Relaxed structures: CuCr2Se4

In CuCr2Se4, every Cr atom was replaced by Al or V. Each began in the structure of CuCr2Se4, and the atoms and the lattice relaxed within its symmetry.

CuCr2Se4 (Fd-3m), spin-polarized, relaxed in WC (SIESTA):
{"group": "Fd-3m", "origin": 2, "cell": {"a": 10.335}, "sites": [["Cr", "16c", 0, 0, 0], ["Cu", "8b", 0.125, 0.125, 0.625], ["Se", "32e", 0.0075, 0.0075, 0.2425]]}

CuAl2Se4 (Fd-3m), relaxed in WC (SIESTA):
{"group": "Fd-3m", "origin": 2, "cell": {"a": 10.508}, "sites": [["Al", "16d", 0, 0, 0.5], ["Cu", "8a", 0.125, 0.125, 0.125], ["Se", "32e", 0.0066, 0.0066, 0.7434]]}

CuV2Se4 (Fd-3m), spin-polarized, unstable to distortion according to a learned potential, relaxed in PBEsol (VASP):
{"group": "Fd-3m", "origin": 2, "cell": {"a": 10.267}, "sites": [["Cu", "8b", 0.125, 0.125, 0.625], ["Se", "32e", 0.0057, 0.0057, 0.2443], ["V", "16c", 0, 0, 0]]}

CuV2Se4 (Fd-3m), spin-polarized, unstable to distortion according to a learned potential, relaxed in WC (SIESTA):
{"group": "Fd-3m", "origin": 2, "cell": {"a": 10.382}, "sites": [["Cu", "8b", 0.125, 0.125, 0.625], ["Se", "32e", 0.006, 0.006, 0.244], ["V", "16c", 0, 0, 0]]}

CuAl2Se4 (Fd-3m), held on the lattice of CuCr2Se4, relaxed in PBEsol (VASP):
{"group": "Fd-3m", "origin": 2, "cell": {"a": 10.223}, "sites": [["Al", "16d", 0, 0, 0.5], ["Cu", "8a", 0.125, 0.125, 0.125], ["Se", "32e", 0.0055, 0.0055, 0.7445]]}

CuAl2Se4 (Fd-3m), held on the lattice of CuCr2Se4, relaxed in WC (SIESTA):
{"group": "Fd-3m", "origin": 2, "cell": {"a": 10.335}, "sites": [["Al", "16c", 0, 0, 0], ["Cu", "8b", 0.125, 0.125, 0.625], ["Se", "32e", 0.0061, 0.0061, 0.2439]]}
